Relaxed structures: MgScZr

In MgScZr, every Zr atom was replaced by Ti, Hf or Ta. Each began in the structure of MgScZr, and the atoms and the lattice relaxed within its symmetry.

MgScZr (P3m1), relaxed in PBEsol (our DFT code):
{"group": "P3m1", "cell": {"a": 3.166, "c": 7.892}, "sites": [["Mg", "1b", "1/3", "2/3", 0.3447], ["Sc", "1a", 0, 0, 0.999], ["Zr", "1c", "2/3", "1/3", 0.684]]}

MgScZr (P3m1), relaxed in optPBE-vdW (VASP):
{"group": "P3m1", "cell": {"a": 3.207, "c": 7.958}, "sites": [["Mg", "1b", "1/3", "2/3", 0.3442], ["Sc", "1a", 0, 0, 0.9999], ["Zr", "1c", "2/3", "1/3", 0.6835]]}

MgScZr (P3m1), relaxed in PBEsol+SOC (VASP):
{"group": "P3m1", "cell": {"a": 3.167, "c": 7.892}, "sites": [["Mg", "1b", "1/3", "2/3", 0.3447], ["Sc", "1a", 0, 0, 0.999], ["Zr", "1c", "2/3", "1/3", 0.6839]]}

MgScZr (P3m1), relaxed in revTPSS (VASP):
{"group": "P3m1", "cell": {"a": 3.186, "c": 7.913}, "sites": [["Mg", "1b", "1/3", "2/3", 0.3448], ["Sc", "1a", 0, 0, 0], ["Zr", "1c", "2/3", "1/3", 0.6828]]}

MgScZr (P3m1), relaxed in HSE12 (our DFT code):
{"group": "P3m1", "cell": {"a": 3.235, "c": 7.948}, "sites": [["Mg", "1b", "1/3", "2/3", 0.3448], ["Sc", "1a", 0, 0, 0.9987], ["Zr", "1c", "2/3", "1/3", 0.6841]]}

MgScZr (P3m1), relaxed in HSE06 (our DFT code):
{"group": "P3m1", "cell": {"a": 3.228, "c": 7.956}, "sites": [["Mg", "1b", "1/3", "2/3", 0.3448], ["Sc", "1a", 0, 0, 0.9988], ["Zr", "1c", "2/3", "1/3", 0.684]]}

MgScTi (P3m1), relaxed in PBEsol (our DFT code):
{"group": "P3m1", "cell": {"a": 3.058, "c": 7.617}, "sites": [["Mg", "1b", "1/3", "2/3", 0.3531], ["Sc", "1a", 0, 0, 0.9896], ["Ti", "1c", "2/3", "1/3", 0.6849]]}

MgScTi (P3m1), relaxed in optPBE-vdW (VASP):
{"group": "P3m1", "cell": {"a": 3.093, "c": 7.682}, "sites": [["Mg", "1b", "1/3", "2/3", 0.3527], ["Sc", "1a", 0, 0, 0.9904], ["Ti", "1c", "2/3", "1/3", 0.6845]]}

MgScTi (P3m1), relaxed in PBEsol+SOC (VASP):
{"group": "P3m1", "cell": {"a": 3.056, "c": 7.613}, "sites": [["Mg", "1b", "1/3", "2/3", 0.3531], ["Sc", "1a", 0, 0, 0.9897], ["Ti", "1c", "2/3", "1/3", 0.6848]]}

MgScTi (P3m1), relaxed in revTPSS (VASP):
{"group": "P3m1", "cell": {"a": 3.069, "c": 7.62}, "sites": [["Mg", "1b", "1/3", "2/3", 0.3529], ["Sc", "1a", 0, 0, 0.991], ["Ti", "1c", "2/3", "1/3", 0.6838]]}

MgScTi (P3m1), relaxed in HSE12 (our DFT code):
{"group": "P3m1", "cell": {"a": 3.11, "c": 7.649}, "sites": [["Mg", "1b", "1/3", "2/3", 0.3533], ["Sc", "1a", 0, 0, 0.9887], ["Ti", "1c", "2/3", "1/3", 0.6856]]}

MgScTi (P3m1), relaxed in HSE06 (our DFT code):
{"group": "P3m1", "cell": {"a": 3.11, "c": 7.658}, "sites": [["Mg", "1b", "1/3", "2/3", 0.3532], ["Sc", "1a", 0, 0, 0.989], ["Ti", "1c", "2/3", "1/3", 0.6855]]}

MgScHf (P3m1), relaxed in PBEsol (our DFT code):
{"group": "P3m1", "cell": {"a": 3.151, "c": 7.836}, "sites": [["Hf", "1c", "2/3", "1/3", 0.6842], ["Mg", "1b", "1/3", "2/3", 0.3464], ["Sc", "1a", 0, 0, 0.997]]}

MgScHf (P3m1), relaxed in optPBE-vdW (VASP):
{"group": "P3m1", "cell": {"a": 3.189, "c": 7.901}, "sites": [["Hf", "1c", "2/3", "1/3", 0.6839], ["Mg", "1b", "1/3", "2/3", 0.3459], ["Sc", "1a", 0, 0, 0.9979]]}

MgScHf (P3m1), relaxed in PBEsol+SOC (VASP):
{"group": "P3m1", "cell": {"a": 3.148, "c": 7.829}, "sites": [["Hf", "1c", "2/3", "1/3", 0.6843], ["Mg", "1b", "1/3", "2/3", 0.3465], ["Sc", "1a", 0, 0, 0.9968]]}

MgScHf (P3m1), relaxed in revTPSS (VASP):
{"group": "P3m1", "cell": {"a": 3.163, "c": 7.848}, "sites": [["Hf", "1c", "2/3", "1/3", 0.6832], ["Mg", "1b", "1/3", "2/3", 0.3467], ["Sc", "1a", 0, 0, 0.9977]]}

MgScHf (P3m1), relaxed in HSE12 (our DFT code):
{"group": "P3m1", "cell": {"a": 3.217, "c": 7.911}, "sites": [["Hf", "1c", "2/3", "1/3", 0.6847], ["Mg", "1b", "1/3", "2/3", 0.3459], ["Sc", "1a", 0, 0, 0.997]]}

MgScHf (P3m1), relaxed in HSE06 (our DFT code):
{"group": "P3m1", "cell": {"a": 3.214, "c": 7.911}, "sites": [["Hf", "1c", "2/3", "1/3", 0.6845], ["Mg", "1b", "1/3", "2/3", 0.346], ["Sc", "1a", 0, 0, 0.9972]]}

MgScTa (P3m1), relaxed in PBEsol (our DFT code):
{"group": "P3m1", "cell": {"a": 3.059, "c": 7.571}, "sites": [["Mg", "1b", "1/3", "2/3", 0.3538], ["Sc", "1a", 0, 0, 0.9911], ["Ta", "1c", "2/3", "1/3", 0.6827]]}

MgScTa (P3m1), relaxed in optPBE-vdW (VASP):
{"group": "P3m1", "cell": {"a": 3.095, "c": 7.627}, "sites": [["Mg", "1b", "1/3", "2/3", 0.3532], ["Sc", "1a", 0, 0, 0.9921], ["Ta", "1c", "2/3", "1/3", 0.6823]]}

MgScTa (P3m1), relaxed in PBEsol+SOC (VASP):
{"group": "P3m1", "cell": {"a": 3.059, "c": 7.566}, "sites": [["Mg", "1b", "1/3", "2/3", 0.354], ["Sc", "1a", 0, 0, 0.9911], ["Ta", "1c", "2/3", "1/3", 0.6825]]}

MgScTa (P3m1), relaxed in revTPSS (VASP):
{"group": "P3m1", "cell": {"a": 3.068, "c": 7.587}, "sites": [["Mg", "1b", "1/3", "2/3", 0.3541], ["Sc", "1a", 0, 0, 0.9916], ["Ta", "1c", "2/3", "1/3", 0.6819]]}

MgScTa (P3m1), relaxed in HSE12 (our DFT code):
{"group": "P3m1", "cell": {"a": 3.097, "c": 7.607}, "sites": [["Mg", "1b", "1/3", "2/3", 0.3539], ["Sc", "1a", 0, 0, 0.9909], ["Ta", "1c", "2/3", "1/3", 0.6828]]}

MgScTa (P3m1), relaxed in HSE06 (our DFT code):
{"group": "P3m1", "cell": {"a": 3.097, "c": 7.612}, "sites": [["Mg", "1b", "1/3", "2/3", 0.354], ["Sc", "1a", 0, 0, 0.9909], ["Ta", "1c", "2/3", "1/3", 0.6827]]}

MgScTi (P3m1), held on the lattice of MgScZr, relaxed in r2SCAN (our DFT code):
{"group": "P3m1", "cell": {"a": 3.214, "c": 7.966}, "sites": [["Mg", "1b", "1/3", "2/3", 0.3547], ["Sc", "1a", 0, 0, 0.9852], ["Ti", "1c", "2/3", "1/3", 0.6877]]}

MgScTi (P3m1), held on the lattice of MgScZr, relaxed in PBEsol (our DFT code):
{"group": "P3m1", "cell": {"a": 3.166, "c": 7.892}, "sites": [["Mg", "1b", "1/3", "2/3", 0.355], ["Sc", "1a", 0, 0, 0.9847], ["Ti", "1c", "2/3", "1/3", 0.6878]]}

MgScTi (P3m1), held on the lattice of MgScZr, relaxed in optPBE-vdW (VASP):
{"group": "P3m1", "cell": {"a": 3.207, "c": 7.959}, "sites": [["Mg", "1b", "1/3", "2/3", 0.3544], ["Sc", "1a", 0, 0, 0.9855], ["Ti", "1c", "2/3", "1/3", 0.6877]]}

MgScTi (P3m1), held on the lattice of MgScZr, relaxed in PBEsol+SOC (VASP):
{"group": "P3m1", "cell": {"a": 3.167, "c": 7.893}, "sites": [["Mg", "1b", "1/3", "2/3", 0.3551], ["Sc", "1a", 0, 0, 0.9848], ["Ti", "1c", "2/3", "1/3", 0.6877]]}

MgScTi (P3m1), held on the lattice of MgScZr, relaxed in revTPSS (VASP):
{"group": "P3m1", "cell": {"a": 3.186, "c": 7.913}, "sites": [["Mg", "1b", "1/3", "2/3", 0.3547], ["Sc", "1a", 0, 0, 0.986], ["Ti", "1c", "2/3", "1/3", 0.6869]]}

MgScTi (P3m1), held on the lattice of MgScZr, relaxed in HSE12 (our DFT code):
{"group": "P3m1", "cell": {"a": 3.235, "c": 7.95}, "sites": [["Mg", "1b", "1/3", "2/3", 0.3558], ["Sc", "1a", 0, 0, 0.9829], ["Ti", "1c", "2/3", "1/3", 0.6889]]}

MgScTi (P3m1), held on the lattice of MgScZr, relaxed in HSE06 (our DFT code):
{"group": "P3m1", "cell": {"a": 3.229, "c": 7.956}, "sites": [["Mg", "1b", "1/3", "2/3", 0.3556], ["Sc", "1a", 0, 0, 0.9832], ["Ti", "1c", "2/3", "1/3", 0.6888]]}
